Relaxed structures from a DFT study of Ta on Ge's site in GeO2 (P3121)

They can include metastable forms and reference structures, such as a clean host or a free molecule. Learned potentials proposed many of the starting structures, and made any amorphous part.

A periodic cell (Ge23O48Ta, charge +1), relaxed in r2SCAN:
72
Lattice="-4.9875 -8.6387 0 -9.9751 0 0 0 0 -11.3487" pbc="T T T"
Ge -8.598 -6.254 -11.347
O -9.228 -4.682 -10.863
O -4.27 -4.584 -10.888
O -6.701 -0.47 -10.879
O -1.716 -0.362 -10.851
O -13.836 -7.235 -10.087
O -8.784 -7.311 -9.942
O -11.276 -2.984 -9.938
O -6.29 -2.965 -9.95
Ge -7.733 -8.637 -9.458
Ge -10.25 -4.331 -9.473
Ta -7.806 -0.002 -9.46
Ge -5.264 -4.304 -9.442
O -11.28 -5.667 -8.963
O -6.286 -5.654 -8.976
O -3.792 -1.329 -8.975
O -8.854 -1.401 -8.823
O -6.706 -8.274 -8.065
O -4.239 -3.956 -8.053
O -11.686 -8.169 -8.045
O -9.251 -4.054 -8.03
Ge -6.091 -6.704 -7.565
Ge -3.608 -2.385 -7.569
Ge -11.015 -6.613 -7.497
Ge -8.651 -2.524 -7.436
O -4.391 -6.939 -7.126
O -6.94 -2.63 -7.065
O -1.939 -2.629 -7.067
O -9.358 -6.92 -7.041
O -4.444 -1.679 -6.182
O -11.896 -5.979 -6.121
O -6.875 -6.001 -6.147
O -9.444 -1.749 -6.081
Ge -3.609 -6.248 -5.686
Ge -6.103 -1.933 -5.661
Ge -8.543 -6.219 -5.63
Ge -1.165 -1.94 -5.637
O -9.21 -4.653 -5.174
O -4.255 -4.685 -5.208
O -6.76 -0.369 -5.192
O -1.767 -0.351 -5.192
O -13.796 -7.316 -4.298
O -6.29 -2.985 -4.261
O -8.782 -7.28 -4.242
O -11.326 -3.003 -4.242
Ge -7.76 -8.636 -3.784
Ge -10.242 -4.309 -3.772
Ge -5.253 -4.328 -3.795
Ge -7.765 0 -3.783
O -11.277 -5.653 -3.306
O -6.332 -5.636 -3.322
O -3.791 -1.357 -3.329
O -8.804 -1.325 -3.267
O -11.749 -8.268 -2.374
O -6.755 -8.286 -2.375
O -9.245 -3.954 -2.358
O -4.22 -3.982 -2.394
Ge -11.091 -6.704 -1.905
Ge -6.15 -6.699 -1.927
Ge -8.594 -2.393 -1.879
Ge -3.551 -2.417 -1.94
O -4.455 -6.894 -1.479
O -9.432 -6.96 -1.385
O -6.907 -2.669 -1.444
O -1.885 -2.639 -1.418
O -11.927 -6.007 -0.5
O -6.928 -6.012 -0.498
O -4.369 -1.715 -0.531
O -9.378 -1.703 -0.438
Ge -3.662 -6.114 -0.127
Ge -6.025 -2.026 -0.074
Ge -11.078 -1.934 -0.001

A periodic cell (Ge23O48Ta, charge -1), relaxed in r2SCAN:
72
Lattice="-4.9875 -8.6387 0 -9.9751 0 0 0 0 -11.3487" pbc="T T T"
Ge -8.562 -6.282 -11.334
Ge -1.125 -1.928 -11.253
Ge -6.144 -1.941 -11.248
O -9.229 -4.725 -10.843
O -4.096 -4.569 -10.836
O -6.877 -0.477 -10.688
O -1.661 -0.363 -10.654
O -13.843 -7.341 -10.423
O -8.781 -7.32 -9.935
O -11.276 -3.059 -9.905
O -6.277 -3.119 -9.93
Ge -10.269 -4.427 -9.447
Ge -5.172 -4.391 -9.433
Ge -7.734 -8.593 -9.303
Ta -13.083 -8.587 -9.222
O -11.331 -5.742 -8.967
O -8.731 -1.732 -8.985
O -6.036 -5.823 -8.927
O -3.794 -1.333 -8.936
O -11.62 -8.276 -8.066
O -9.296 -4.191 -7.974
O -4.215 -3.956 -8.003
O -14.308 -7.94 -7.935
O -6.943 -8.179 -7.81
Ge -5.736 -6.852 -7.461
Ge -11.149 -6.683 -7.456
Ge -8.632 -2.645 -7.474
Ge -3.644 -2.367 -7.516
O -9.494 -6.941 -6.962
O -6.943 -2.726 -6.984
O -1.972 -2.611 -7.019
O -12.169 -5.988 -6.224
O -6.833 -6.02 -6.199
O -9.427 -1.804 -6.143
O -4.491 -1.643 -6.145
Ge -3.962 -6.138 -5.836
Ge -8.487 -6.228 -5.702
Ge -6.162 -1.881 -5.635
Ge -1.13 -1.935 -5.63
O -9.13 -4.642 -5.205
O -6.824 -0.305 -5.228
O -1.695 -0.356 -5.117
O -4.162 -4.527 -5.027
O -13.926 -7.262 -4.39
O -8.72 -7.251 -4.26
O -11.254 -2.982 -4.222
O -6.317 -2.842 -4.168
Ge -12.838 -8.508 -3.843
Ge -10.149 -4.287 -3.807
Ge -7.715 -8.59 -3.744
Ge -5.272 -4.195 -3.724
O -11.145 -5.668 -3.388
O -6.414 -5.477 -3.291
O -8.817 -1.24 -3.263
O -3.786 -1.258 -3.23
O -11.79 -8.192 -2.434
O -6.698 -8.192 -2.353
O -9.206 -3.89 -2.368
O -4.33 -3.842 -2.262
Ge -11.019 -6.685 -1.963
Ge -6.118 -6.581 -1.952
Ge -8.595 -2.308 -1.873
Ge -3.659 -2.289 -1.797
O -4.386 -6.638 -1.672
O -9.371 -6.974 -1.405
O -6.94 -2.585 -1.349
O -1.983 -2.536 -1.321
O -11.836 -5.886 -0.61
O -6.886 -6.008 -0.462
O -9.449 -1.671 -0.458
O -4.486 -1.587 -0.41
Ge -3.565 -6.074 -0.22

A periodic cell (Ge53O108Ta, charge +1), relaxed in r2SCAN:
162
Lattice="7.4813 -4.3193 -11.3487 0 8.6387 -11.3487 7.4813 4.3193 11.3487" pbc="T T T"
O 8.012 2.573 -17.445
Ge 6.315 2.379 -16.993
O 5.714 3.963 -16.535
O 6.139 1.324 -15.594
O 8.666 5.65 -15.645
O 3.686 5.666 -15.614
Ge 7.202 0.001 -15.131
Ge 4.713 4.326 -15.123
Ge 9.715 4.327 -15.138
O 6.198 7.302 -14.665
O 8.668 3.001 -14.647
O 11.167 7.295 -14.648
O 8.217 0.37 -13.731
O 5.754 4.676 -13.738
O 10.738 4.68 -13.743
Ge 6.433 6.232 -13.283
Ge 8.846 1.945 -13.243
Ge 11.368 6.246 -13.241
O 5.54 1.699 -12.754
O 3.065 5.967 -12.784
O 8.097 6.008 -12.772
O 5.607 6.916 -11.867
O 8.027 2.649 -11.846
O 10.562 6.944 -11.833
Ge 8.802 -1.783 -11.467
Ge 6.354 2.408 -11.36
Ge 11.343 2.395 -11.357
Ge 3.954 6.599 -11.413
Ge 8.884 6.712 -11.351
O 8.196 -0.254 -10.885
O 5.718 3.975 -10.866
O 10.718 3.963 -10.866
O 3.27 8.157 -10.868
O 8.237 8.275 -10.867
O 13.252 8.265 -10.842
O 8.615 -2.917 -10.08
O 11.149 1.33 -9.957
O 6.145 1.375 -9.939
O 13.67 5.638 -9.926
O 3.702 5.652 -9.949
O 8.672 5.66 -9.949
Ge 7.19 0.052 -9.451
Ge 9.708 4.324 -9.462
Ta 2.168 8.639 -9.458
Ge 7.236 8.64 -9.458
Ge 12.214 8.639 -9.457
Ge 4.73 4.304 -9.44
O 6.189 -1.317 -8.986
O 3.668 2.993 -8.956
O 8.664 2.994 -8.973
O 6.177 7.318 -8.969
O 11.175 7.31 -8.968
O 1.132 7.238 -8.831
O 8.227 0.377 -8.064
O 10.719 4.681 -8.059
O 13.252 9.013 -8.072
O 3.273 9.121 -8.052
O 5.733 4.685 -8.043
O 8.238 9.003 -8.049
Ge 6.37 -2.366 -7.576
Ge 3.861 1.927 -7.557
Ge 8.859 1.946 -7.565
Ge 11.346 6.248 -7.567
Ge 6.374 6.254 -7.57
Ge 1.32 6.103 -7.445
O 8.068 -2.61 -7.121
O 5.538 1.698 -7.075
O 10.53 1.695 -7.077
O 3.032 6.014 -7.072
O 8.043 6.02 -7.075
O 13.022 6.011 -7.072
O 5.564 -1.689 -6.162
O 3.035 2.628 -6.161
O 8.035 2.633 -6.163
O 13.021 2.621 -6.159
O 10.536 6.946 -6.162
O 5.534 6.952 -6.178
O 10.545 -1.65 -6.129
Ge 3.885 -1.925 -5.672
Ge 8.859 -1.919 -5.684
Ge 1.364 2.376 -5.669
Ge 6.361 2.396 -5.676
Ge 11.346 2.391 -5.672
Ge 3.874 6.702 -5.665
Ge 8.863 6.709 -5.669
O 3.254 -0.36 -5.173
O 8.218 -0.355 -5.21
O 0.735 3.951 -5.184
O 5.724 3.963 -5.189
O 10.715 3.959 -5.187
O 3.224 8.274 -5.209
O 8.229 8.277 -5.177
O 1.186 1.321 -4.265
O 6.171 1.34 -4.271
O 11.153 1.325 -4.275
O 3.671 5.65 -4.267
O 8.666 5.654 -4.268
O 6.197 9.977 -4.249
Ge 2.233 -0.006 -3.776
Ge 7.222 0.014 -3.795
Ge 12.194 -0.005 -3.79
Ge 4.72 4.32 -3.783
Ge 9.706 4.32 -3.783
Ge 7.221 8.627 -3.771
O 3.671 2.991 -3.298
O 8.666 2.987 -3.296
O 13.621 2.997 -3.318
O 6.171 7.301 -3.294
O 11.153 7.316 -3.289
O 8.666 11.63 -3.267
O 3.227 0.366 -2.359
O 8.231 0.363 -2.389
O 13.198 0.357 -2.38
O 5.725 4.677 -2.377
O 10.717 4.681 -2.38
O 8.219 8.995 -2.357
Ge 3.874 1.938 -1.9
Ge 8.863 1.931 -1.896
Ge 13.798 1.941 -1.92
Ge 6.362 6.244 -1.889
Ge 11.346 6.249 -1.893
Ge 8.86 10.559 -1.88
O 0.531 1.746 -1.465
O 5.534 1.688 -1.386
O 10.536 1.693 -1.402
O 3.035 6.011 -1.403
O 8.035 6.006 -1.401
O 5.565 10.329 -1.402
O 3.032 2.626 -0.492
O 8.043 2.619 -0.49
O 13.022 2.628 -0.492
O 5.539 6.942 -0.49
O 10.531 6.944 -0.487
O 8.07 11.248 -0.442
Ge 6.373 2.386 0.004
Ge 11.346 2.392 0.002
Ge 8.859 6.694 0.001
Ge 6.37 11.006 0.012
O 5.731 3.955 0.477
O 10.717 3.958 0.492
O 8.226 8.263 0.498
O 6.177 1.323 1.403
O 11.175 1.331 1.403
O 8.664 5.646 1.409
Ge 4.73 4.337 1.875
Ge 9.708 4.317 1.897
Ge 7.19 8.588 1.886
O 3.7 2.992 2.385
O 8.672 2.981 2.385
O 6.145 7.266 2.375
O 5.72 4.665 3.299
O 10.72 4.678 3.299
O 8.198 8.894 3.319
Ge 8.883 1.928 3.786
Ge 3.952 2.041 3.846
Ge 6.355 6.232 3.796
O 5.605 1.723 4.302
O 10.56 1.695 4.269
O 8.027 5.99 4.283
O 8.095 2.631 5.207
Ge 6.431 2.407 5.716
O 5.752 3.964 6.171

A periodic cell (Ge53O108Ta, charge -1), relaxed in r2SCAN:
162
Lattice="7.4813 -4.3193 -11.3487 0 8.6387 -11.3487 7.4813 4.3193 11.3487" pbc="T T T"
O 8.145 4.993 -19.329
O 8.021 2.489 -17.526
Ge 6.334 2.373 -17.036
O 5.794 3.954 -16.506
O 3.71 5.649 -15.672
O 8.548 5.682 -15.724
O 6.145 1.318 -15.638
Ge 7.201 0.005 -15.15
Ge 9.622 4.408 -15.22
Ge 4.743 4.339 -15.136
O 8.648 3.027 -14.689
O 11.166 7.324 -14.652
O 6.139 7.39 -14.598
O 8.212 0.413 -13.759
O 10.652 4.726 -13.805
O 5.726 4.717 -13.722
Ge 8.863 1.984 -13.289
Ge 11.313 6.258 -13.254
Ge 6.334 6.293 -13.228
O 8.014 6.054 -12.757
O 5.567 1.658 -12.747
O 3.04 5.988 -12.737
O 8.055 2.631 -11.856
O 10.503 6.969 -11.855
O 5.519 6.928 -11.797
Ge 6.408 2.301 -11.328
Ge 3.836 6.686 -11.309
Ge 8.837 6.725 -11.348
Ge 13.806 6.674 -11.299
O 8.329 -0.269 -10.886
O 10.725 3.94 -10.866
O 5.781 3.867 -10.837
O 3.107 8.153 -10.76
O 8.215 8.282 -10.819
O 13.282 8.25 -10.717
O 8.6 -3.041 -10.45
O 11.132 1.297 -9.972
O 3.686 5.539 -9.968
O 8.659 5.641 -9.964
O 6.204 1.211 -9.949
O 13.628 5.559 -9.936
Ge 7.292 -0.093 -9.453
Ge 4.743 4.245 -9.466
Ge 9.697 4.31 -9.477
Ge 7.18 8.624 -9.431
Ta 1.885 8.662 -9.273
Ge 12.233 8.681 -9.344
O 3.714 2.902 -8.977
O 8.662 2.974 -8.984
O 1.238 6.884 -9.038
O 6.152 7.276 -8.968
O 11.155 7.319 -8.982
O 6.435 -1.52 -8.932
O 5.732 4.64 -8.053
O 10.686 4.691 -8.064
O 3.362 9.003 -8.137
O 8.276 0.348 -8.047
O 8.161 9.002 -8.011
O 13.038 9.062 -7.847
Ge 3.877 1.87 -7.555
Ge 8.863 1.931 -7.568
Ge 6.321 6.221 -7.56
Ge 11.314 6.265 -7.581
Ge 6.739 -2.555 -7.468
Ge 1.329 5.985 -7.522
O 10.541 1.724 -7.08
O 7.996 6.008 -7.059
O 12.98 6.002 -7.077
O 5.545 1.657 -7.04
O 3.015 5.876 -7.027
O 5.628 -1.727 -6.219
O 10.286 -1.722 -6.238
O 3.014 2.594 -6.199
O 8.034 2.646 -6.184
O 13.021 2.624 -6.183
O 5.479 6.933 -6.182
O 10.497 6.951 -6.171
Ge 3.967 -1.962 -5.757
Ge 8.521 -1.873 -5.845
Ge 1.347 2.329 -5.701
Ge 6.372 2.394 -5.664
Ge 11.35 2.413 -5.672
Ge 3.81 6.693 -5.673
Ge 8.827 6.716 -5.673
O 3.289 -0.409 -5.218
O 0.757 3.904 -5.167
O 5.747 3.986 -5.226
O 10.708 3.98 -5.193
O 3.171 8.271 -5.244
O 8.189 8.281 -5.184
O 8.313 -0.261 -5.061
O 11.161 1.377 -4.253
O 8.66 5.665 -4.262
O 6.189 1.404 -4.216
O 3.68 5.665 -4.242
O 6.171 9.999 -4.233
Ge 2.265 -0.058 -3.828
Ge 12.184 0.031 -3.769
Ge 4.742 4.33 -3.816
Ge 9.711 4.338 -3.779
Ge 7.202 8.65 -3.767
Ge 7.228 0.053 -3.732
O 3.74 2.949 -3.392
O 8.676 3.008 -3.274
O 13.551 3.05 -3.347
O 6.168 7.309 -3.288
O 11.195 7.314 -3.295
O 8.685 11.605 -3.283
O 3.232 0.37 -2.404
O 13.208 0.396 -2.371
O 5.741 4.673 -2.399
O 10.729 4.699 -2.384
O 8.213 8.993 -2.364
O 8.196 0.404 -2.29
Ge 3.929 1.924 -1.968
Ge 13.818 1.992 -1.96
Ge 8.871 1.963 -1.861
Ge 6.368 6.24 -1.895
Ge 11.385 6.257 -1.894
Ge 8.852 10.561 -1.869
O 0.589 1.961 -1.698
O 5.574 1.665 -1.402
O 10.555 1.722 -1.405
O 3.05 6.036 -1.44
O 8.041 5.993 -1.406
O 5.488 10.329 -1.36
O 3.107 2.74 -0.632
O 13.066 2.625 -0.49
O 8.045 2.661 -0.461
O 5.54 6.92 -0.492
O 10.547 6.932 -0.492
O 7.983 11.242 -0.49
Ge 1.404 2.545 -0.251
Ge 6.371 2.376 0.008
Ge 11.391 2.376 0.008
Ge 3.861 6.686 -0.012
Ge 8.879 6.669 -0.004
O 5.715 3.935 0.493
O 10.742 3.939 0.496
O 8.229 8.225 0.5
O 6.16 1.328 1.414
O 11.181 1.319 1.393
O 8.686 5.609 1.394
Ge 4.678 4.278 1.882
Ge 9.717 4.273 1.896
Ge 7.176 8.533 1.882
O 6.114 7.199 2.326
O 3.638 2.952 2.377
O 8.654 2.96 2.385
O 5.67 4.629 3.305
O 10.722 4.623 3.303
O 8.128 8.751 3.367
Ge 3.809 1.95 3.84
Ge 8.835 1.923 3.807
Ge 6.323 6.196 3.769
O 5.479 1.737 4.343
O 10.499 1.659 4.27
O 7.996 5.951 4.254
O 8.012 2.645 5.196
Ge 6.348 2.419 5.711
O 5.713 3.992 6.177
O 8.657 5.547 7.005

A periodic cell (Ge23O48Ta, charge +1), relaxed in HSE06:
72
Lattice="-4.9875 -8.6387 0 -9.9751 0 0 0 0 -11.3487" pbc="T T T"
Ge -8.609 -6.278 -11.347
O -4.263 -4.638 -10.861
O -6.703 -0.515 -10.852
O -9.224 -4.736 -10.831
O -1.713 -0.416 -10.822
O -13.799 -7.267 -10.112
O -8.741 -7.341 -9.973
O -11.23 -3.014 -9.968
O -6.25 -2.995 -9.98
Ge -10.223 -4.332 -9.47
Ta -7.785 -0.005 -9.459
Ge -2.718 0.001 -9.458
Ge -5.236 -4.304 -9.444
O -11.24 -5.638 -8.933
O -6.24 -5.624 -8.948
O -3.748 -1.3 -8.945
O -8.818 -1.37 -8.8
O -6.703 -8.22 -8.094
O -11.689 -8.124 -8.071
O -9.245 -4 -8.056
O -4.237 -3.901 -8.084
Ge -6.102 -6.68 -7.565
Ge -3.62 -2.361 -7.568
Ge -11.032 -6.592 -7.494
Ge -8.661 -2.501 -7.44
O -4.435 -6.914 -7.095
O -9.407 -6.89 -7.013
O -6.983 -2.607 -7.034
O -1.985 -2.604 -7.038
O -11.943 -6 -6.151
O -6.921 -6.025 -6.176
O -4.489 -1.7 -6.212
O -9.486 -1.78 -6.108
Ge -3.622 -6.268 -5.682
Ge -6.113 -1.952 -5.66
Ge -8.556 -6.239 -5.632
Ge -1.176 -1.964 -5.636
O -4.257 -4.736 -5.177
O -6.757 -0.419 -5.161
O -1.76 -0.404 -5.163
O -9.207 -4.702 -5.144
O -13.754 -7.345 -4.327
O -8.735 -7.308 -4.274
O -11.286 -3.033 -4.272
O -6.244 -3.009 -4.29
Ge -7.731 -8.636 -3.785
Ge -10.22 -4.31 -3.773
Ge -5.23 -4.327 -3.793
Ge -7.741 0 -3.783
O -11.231 -5.631 -3.278
O -6.292 -5.607 -3.294
O -3.743 -1.329 -3.297
O -8.761 -1.296 -3.239
O -11.746 -8.219 -2.405
O -6.75 -8.232 -2.405
O -9.247 -3.903 -2.389
O -4.218 -3.933 -2.423
Ge -11.101 -6.686 -1.907
Ge -6.162 -6.674 -1.928
Ge -8.608 -2.373 -1.883
Ge -3.566 -2.397 -1.937
O -4.498 -6.863 -1.453
O -9.478 -6.939 -1.355
O -6.954 -2.646 -1.414
O -1.932 -2.613 -1.39
O -4.419 -1.744 -0.558
O -11.97 -6.03 -0.532
O -6.974 -6.036 -0.527
O -9.421 -1.726 -0.469
Ge -3.673 -6.136 -0.125
Ge -6.043 -2.047 -0.075
Ge -11.089 -1.957 -0.001

A periodic cell (Ge23O48Ta, charge -1), relaxed in HSE06:
72
Lattice="-4.9875 -8.6387 0 -9.9751 0 0 0 0 -11.3487" pbc="T T T"
Ge -8.585 -6.304 -11.336
Ge -1.133 -1.943 -11.252
Ge -6.164 -1.956 -11.249
O -9.231 -4.777 -10.809
O -4.093 -4.613 -10.814
O -6.871 -0.521 -10.657
O -1.648 -0.41 -10.625
O -13.798 -7.356 -10.442
O -8.74 -7.358 -9.973
O -6.243 -3.142 -9.967
O -11.228 -3.078 -9.934
Ge -10.241 -4.417 -9.439
Ge -5.151 -4.379 -9.435
Ge -7.71 -8.597 -9.313
Ta -13.066 -8.577 -9.215
O -8.714 -1.703 -8.951
O -5.988 -5.788 -8.904
O -11.29 -5.699 -8.931
O -3.759 -1.306 -8.911
O -11.631 -8.211 -8.069
O -14.336 -7.913 -7.985
O -9.29 -4.143 -7.99
O -4.221 -3.9 -8.036
O -6.937 -8.138 -7.852
Ge -5.744 -6.834 -7.469
Ge -11.154 -6.65 -7.451
Ge -8.642 -2.622 -7.475
Ge -3.659 -2.344 -7.523
O -6.99 -2.707 -6.952
O -2.023 -2.586 -6.99
O -9.532 -6.892 -6.927
O -12.202 -6.009 -6.251
O -6.86 -6.041 -6.221
O -9.477 -1.831 -6.171
O -4.535 -1.669 -6.177
Ge -3.96 -6.173 -5.813
Ge -8.482 -6.239 -5.704
Ge -1.146 -1.968 -5.63
Ge -6.17 -1.904 -5.636
O -9.1 -4.679 -5.171
O -6.826 -0.361 -5.196
O -1.694 -0.42 -5.087
O -4.16 -4.596 -4.988
O -13.883 -7.302 -4.401
O -8.669 -7.28 -4.298
O -11.214 -3.031 -4.262
O -6.265 -2.872 -4.2
Ge -12.815 -8.526 -3.838
Ge -10.115 -4.298 -3.811
Ge -7.69 -8.593 -3.748
Ge -5.247 -4.2 -3.717
O -11.096 -5.649 -3.361
O -6.377 -5.453 -3.264
O -8.776 -1.227 -3.231
O -3.744 -1.227 -3.196
O -11.784 -8.147 -2.466
O -6.693 -8.142 -2.39
O -9.202 -3.849 -2.4
O -4.329 -3.789 -2.287
Ge -11.039 -6.666 -1.963
Ge -6.138 -6.56 -1.949
Ge -8.608 -2.3 -1.87
Ge -3.676 -2.264 -1.793
O -4.436 -6.606 -1.631
O -9.427 -6.953 -1.376
O -6.988 -2.569 -1.319
O -2.036 -2.506 -1.279
O -11.886 -5.895 -0.646
O -6.944 -6.031 -0.495
O -9.493 -1.699 -0.491
O -4.538 -1.604 -0.44
Ge -3.579 -6.086 -0.215

A periodic cell (Ge23O48Ta, net moment 1 μB), relaxed in HSE06:
72
Lattice="-4.9875 -8.6387 0 -9.9751 0 0 0 0 -11.3487" pbc="T T T"
Ge -11.086 -2.004 -11.321
O -4.293 -4.67 -10.878
O -6.518 -0.287 -10.906
O -9.23 -4.752 -10.798
O -1.71 -0.455 -10.82
O -13.936 -7.425 -10.286
O -8.708 -7.345 -9.984
O -11.266 -3.084 -9.962
O -6.233 -2.902 -9.99
Ge -5.256 -4.252 -9.485
Ta -7.748 -0.006 -9.461
Ge -2.693 0 -9.459
Ge -10.244 -4.386 -9.429
O -6.278 -5.554 -8.953
O -11.226 -5.733 -8.925
O -3.715 -1.298 -8.936
O -8.953 -1.216 -8.626
O -6.704 -8.181 -8.094
O -4.243 -3.886 -8.115
O -11.505 -8.355 -8.017
O -9.278 -3.97 -8.036
Ge -6.102 -6.634 -7.593
Ge -3.623 -2.361 -7.566
Ge -11.021 -6.763 -7.518
Ge -8.704 -2.447 -7.436
O -4.436 -6.87 -7.133
O -9.365 -6.876 -7.028
O -7.025 -2.648 -7.023
O -1.998 -2.619 -7.006
O -11.918 -6.095 -6.181
O -6.906 -6.009 -6.175
O -4.507 -1.708 -6.216
O -9.482 -1.861 -5.999
Ge -13.58 -6.28 -5.713
Ge -6.143 -1.95 -5.69
Ge -8.547 -6.225 -5.642
Ge -1.185 -1.996 -5.597
O -4.217 -4.74 -5.188
O -9.195 -4.702 -5.116
O -6.775 -0.427 -5.15
O -1.768 -0.427 -5.15
O -13.783 -7.363 -4.364
O -8.737 -7.31 -4.291
O -6.227 -2.998 -4.306
O -11.312 -3.066 -4.233
Ge -7.743 -8.636 -3.785
Ge -5.214 -4.319 -3.822
Ge -7.767 0.001 -3.783
Ge -10.205 -4.317 -3.745
O -11.215 -5.639 -3.262
O -6.318 -5.571 -3.332
O -3.743 -1.328 -3.281
O -8.791 -1.277 -3.201
O -4.203 -3.933 -2.452
O -11.762 -8.209 -2.417
O -6.759 -8.206 -2.418
O -9.207 -3.897 -2.379
Ge -6.17 -6.64 -1.968
Ge -11.13 -6.687 -1.877
Ge -8.589 -2.36 -1.852
Ge -3.553 -2.411 -1.929
O -4.494 -6.782 -1.562
O -9.494 -6.929 -1.352
O -6.927 -2.552 -1.386
O -1.913 -2.628 -1.392
O -6.986 -6.019 -0.559
O -12.012 -5.991 -0.543
O -4.374 -1.759 -0.544
O -9.418 -1.771 -0.43
Ge -3.715 -6.193 -0.128
Ge -6.029 -1.879 -0.052
Ge -8.612 -6.278 -0.002

A periodic cell (Ge23O48Ta, charge +1), relaxed in DD-RSH-CAM:
72
Lattice="-4.9875 -8.6387 0 -9.9751 0 0 0 0 -11.3487" pbc="T T T"
O -9.221 -4.788 -10.797
O -4.256 -4.692 -10.833
O -6.699 -0.561 -10.831
O -1.709 -0.468 -10.788
O -13.767 -7.292 -10.142
O -8.697 -7.369 -10.008
O -11.185 -3.041 -10.001
O -6.21 -3.03 -10.013
Ge -10.198 -4.33 -9.467
Ta -7.762 -0.004 -9.458
Ge -2.696 0.001 -9.458
Ge -5.211 -4.306 -9.447
O -11.2 -5.604 -8.9
O -6.197 -5.596 -8.914
O -3.706 -1.271 -8.91
O -8.785 -1.346 -8.771
O -6.699 -8.168 -8.127
O -11.683 -8.077 -8.091
O -9.239 -3.946 -8.084
O -4.233 -3.851 -8.118
Ge -6.11 -6.661 -7.563
Ge -3.631 -2.342 -7.567
Ge -11.047 -6.571 -7.492
Ge -8.667 -2.48 -7.442
O -4.477 -6.892 -7.061
O -9.454 -6.861 -6.98
O -7.023 -2.59 -6.996
O -2.031 -2.583 -7.004
O -11.987 -6.021 -6.182
O -6.967 -6.046 -6.207
O -4.535 -1.722 -6.244
O -9.53 -1.806 -6.139
Ge -3.633 -6.285 -5.679
Ge -6.123 -1.97 -5.657
Ge -8.568 -6.253 -5.632
Ge -1.187 -1.984 -5.634
O -4.256 -4.785 -5.143
O -9.205 -4.747 -5.113
O -6.753 -0.469 -5.125
O -1.757 -0.454 -5.129
O -13.712 -7.373 -4.358
O -8.692 -7.335 -4.307
O -11.247 -3.06 -4.302
O -6.202 -3.035 -4.321
Ge -7.71 -8.637 -3.784
Ge -10.201 -4.31 -3.774
Ge -5.212 -4.327 -3.792
Ge -7.721 0 -3.783
O -6.255 -5.579 -3.263
O -3.701 -1.303 -3.263
O -11.19 -5.604 -3.247
O -8.721 -1.268 -3.208
O -4.215 -3.888 -2.454
O -11.742 -8.169 -2.44
O -6.746 -8.182 -2.438
O -9.246 -3.853 -2.423
Ge -11.111 -6.668 -1.909
Ge -6.173 -6.654 -1.93
Ge -8.619 -2.356 -1.886
Ge -3.577 -2.383 -1.937
O -4.542 -6.837 -1.423
O -6.999 -2.625 -1.383
O -1.977 -2.592 -1.359
O -9.523 -6.917 -1.323
O -7.02 -6.057 -0.561
O -12.011 -6.047 -0.57
O -4.466 -1.773 -0.591
O -9.463 -1.747 -0.504
Ge -3.68 -6.157 -0.123
Ge -6.058 -2.068 -0.077
Ge -8.62 -6.296 0
Ge -11.097 -1.976 -0.003

A periodic cell (Ge23O48Ta, charge -1), relaxed in DD-RSH-CAM:
72
Lattice="-4.9875 -8.6387 0 -9.9751 0 0 0 0 -11.3487" pbc="T T T"
Ge -8.602 -6.327 -11.334
Ge -6.183 -1.966 -11.238
Ge -1.139 -1.966 -11.244
O -9.237 -4.84 -10.764
O -4.099 -4.656 -10.791
O -6.879 -0.566 -10.611
O -1.623 -0.462 -10.583
O -13.73 -7.371 -10.487
O -8.683 -7.399 -10.01
O -6.21 -3.167 -9.999
O -11.178 -3.104 -9.956
Ge -10.225 -4.422 -9.423
Ge -5.134 -4.373 -9.435
Ge -7.67 -8.598 -9.311
Ta -13.077 -8.558 -9.214
O -5.943 -5.757 -8.865
O -11.264 -5.673 -8.89
O -8.703 -1.669 -8.915
O -3.708 -1.273 -8.877
O -11.659 -8.164 -8.077
O -4.222 -3.842 -8.073
O -14.343 -7.87 -8.047
O -9.287 -4.098 -8.006
O -6.907 -8.102 -7.88
Ge -5.737 -6.823 -7.471
Ge -8.656 -2.6 -7.475
Ge -3.664 -2.323 -7.525
Ge -11.175 -6.634 -7.446
O -2.067 -2.566 -6.954
O -9.578 -6.841 -6.895
O -7.038 -2.684 -6.922
O -6.888 -6.073 -6.263
O -12.255 -6.039 -6.277
O -9.522 -1.847 -6.199
O -4.58 -1.689 -6.216
Ge -3.968 -6.208 -5.786
Ge -8.481 -6.247 -5.713
Ge -1.155 -1.99 -5.627
Ge -6.178 -1.92 -5.641
O -6.836 -0.413 -5.167
O -9.066 -4.715 -5.14
O -1.7 -0.48 -5.05
O -4.182 -4.669 -4.96
O -13.845 -7.335 -4.417
O -8.625 -7.303 -4.343
O -11.169 -3.073 -4.302
O -6.215 -2.892 -4.234
Ge -12.796 -8.54 -3.834
Ge -10.078 -4.302 -3.818
Ge -7.675 -8.59 -3.749
Ge -5.236 -4.202 -3.713
O -11.031 -5.635 -3.345
O -6.354 -5.424 -3.237
O -8.732 -1.21 -3.194
O -3.706 -1.193 -3.149
O -11.779 -8.1 -2.504
O -6.689 -8.09 -2.432
O -9.19 -3.809 -2.434
O -4.325 -3.742 -2.322
Ge -11.048 -6.648 -1.972
Ge -6.157 -6.537 -1.95
Ge -8.614 -2.294 -1.865
Ge -3.692 -2.245 -1.785
O -4.486 -6.567 -1.601
O -9.476 -6.936 -1.341
O -7.028 -2.547 -1.282
O -2.091 -2.485 -1.226
O -11.931 -5.892 -0.705
O -6.997 -6.05 -0.531
O -9.538 -1.736 -0.524
O -4.591 -1.628 -0.465
Ge -3.587 -6.088 -0.225
